Relaxed structures: SrHOBr

In SrHOBr, every Sr atom was replaced by Ca, Cd or Ba. Each began in the structure of SrHOBr, and the atoms and the lattice relaxed within its symmetry.

SrHOBr (P63mc), relaxed in LAK (VASP):
{"group": "P6_3mc", "cell": {"a": 4.217, "c": 10.599}, "sites": [["Br", "2b", "1/3", "2/3", 0.3119], ["H", "2a", 0, 0, 0.1583], ["O", "2a", 0, 0, 0.0667], ["Sr", "2b", "1/3", "2/3", 0.0058]]}

SrHOBr (P63mc), relaxed in AM05 (SIESTA):
{"group": "P6_3mc", "cell": {"a": 4.171, "c": 10.657}, "sites": [["Br", "2b", "1/3", "2/3", 0.3119], ["H", "2a", 0, 0, 0.159], ["O", "2a", 0, 0, 0.0661], ["Sr", "2b", "1/3", "2/3", 0.0056]]}

CaHOBr (P63mc), relaxed in LAK (VASP):
{"group": "P6_3mc", "cell": {"a": 3.945, "c": 10.379}, "sites": [["Br", "2b", "1/3", "2/3", 0.3143], ["Ca", "2b", "1/3", "2/3", 0.0045], ["H", "2a", 0, 0, 0.1586], ["O", "2a", 0, 0, 0.0651]]}

CaHOBr (P63mc), relaxed in AM05 (SIESTA):
{"group": "P6_3mc", "cell": {"a": 3.899, "c": 10.452}, "sites": [["Br", "2b", "1/3", "2/3", 0.3138], ["Ca", "2b", "1/3", "2/3", 0.0041], ["H", "2a", 0, 0, 0.1599], ["O", "2a", 0, 0, 0.0649]]}

CdHOBr (P63mc), relaxed in r2SCAN (our DFT code):
{"group": "P6_3mc", "cell": {"a": 3.767, "c": 10.698}, "sites": [["Br", "2b", "1/3", "2/3", 0.3236], ["Cd", "2b", "1/3", "2/3", 0.9956], ["H", "2a", 0, 0, 0.157], ["O", "2a", 0, 0, 0.0664]]}

CdHOBr (P63mc), relaxed in LAK (VASP):
{"group": "P6_3mc", "cell": {"a": 3.826, "c": 10.729}, "sites": [["Br", "2b", "1/3", "2/3", 0.3217], ["Cd", "2b", "1/3", "2/3", 0.9968], ["H", "2a", 0, 0, 0.1574], ["O", "2a", 0, 0, 0.0667]]}

CdHOBr (P63mc), relaxed in HSE06 (our DFT code):
{"group": "P6_3mc", "cell": {"a": 3.76, "c": 11.039}, "sites": [["Br", "2b", "1/3", "2/3", 0.3289], ["Cd", "2b", "1/3", "2/3", 0.9939], ["H", "2a", 0, 0, 0.1536], ["O", "2a", 0, 0, 0.0662]]}

CdHOBr (P63mc), relaxed in AM05 (SIESTA):
{"group": "P6_3mc", "cell": {"a": 3.746, "c": 10.799}, "sites": [["Br", "2b", "1/3", "2/3", 0.3232], ["Cd", "2b", "1/3", "2/3", 0.994], ["H", "2a", 0, 0, 0.1588], ["O", "2a", 0, 0, 0.0666]]}

BaHOBr (P63mc), relaxed in LAK (VASP):
{"group": "P6_3mc", "cell": {"a": 4.499, "c": 10.995}, "sites": [["Ba", "2b", "1/3", "2/3", 0.0067], ["Br", "2b", "1/3", "2/3", 0.311], ["H", "2a", 0, 0, 0.1566], ["O", "2a", 0, 0, 0.0683]]}

BaHOBr (P63mc), relaxed in AM05 (SIESTA):
{"group": "P6_3mc", "cell": {"a": 4.458, "c": 10.987}, "sites": [["Ba", "2b", "1/3", "2/3", 0.0075], ["Br", "2b", "1/3", "2/3", 0.3123], ["H", "2a", 0, 0, 0.1565], ["O", "2a", 0, 0, 0.0663]]}

CaHOBr (P63mc), held on the lattice of SrHOBr, relaxed in r2SCAN (our DFT code):
{"group": "P6_3mc", "cell": {"a": 4.194, "c": 10.588}, "sites": [["Br", "2b", "1/3", "2/3", 0.3216], ["Ca", "2b", "1/3", "2/3", 0.0081], ["H", "2a", 0, 0, 0.1522], ["O", "2a", 0, 0, 0.0607]]}

CaHOBr (P63mc), held on the lattice of SrHOBr, relaxed in PBEsol (our DFT code):
{"group": "P6_3mc", "cell": {"a": 4.144, "c": 10.488}, "sites": [["Br", "2b", "1/3", "2/3", 0.3203], ["Ca", "2b", "1/3", "2/3", 0.0076], ["H", "2a", 0, 0, 0.1541], ["O", "2a", 0, 0, 0.0605]]}

CaHOBr (P63mc), held on the lattice of SrHOBr, relaxed in LAK (VASP):
{"group": "P6_3mc", "cell": {"a": 4.217, "c": 10.598}, "sites": [["Br", "2b", "1/3", "2/3", 0.3212], ["Ca", "2b", "1/3", "2/3", 0.0084], ["H", "2a", 0, 0, 0.1524], ["O", "2a", 0, 0, 0.0606]]}

CaHOBr (P63mc), held on the lattice of SrHOBr, relaxed in HSE06 (our DFT code):
{"group": "P6_3mc", "cell": {"a": 4.198, "c": 10.672}, "sites": [["Br", "2b", "1/3", "2/3", 0.3238], ["Ca", "2b", "1/3", "2/3", 0.0069], ["H", "2a", 0, 0, 0.1512], ["O", "2a", 0, 0, 0.0607]]}

CaHOBr (P63mc), held on the lattice of SrHOBr, relaxed in AM05 (SIESTA):
{"group": "P6_3mc", "cell": {"a": 4.172, "c": 10.656}, "sites": [["Br", "2b", "1/3", "2/3", 0.3219], ["Ca", "2b", "1/3", "2/3", 0.0071], ["H", "2a", 0, 0, 0.1534], ["O", "2a", 0, 0, 0.0602]]}
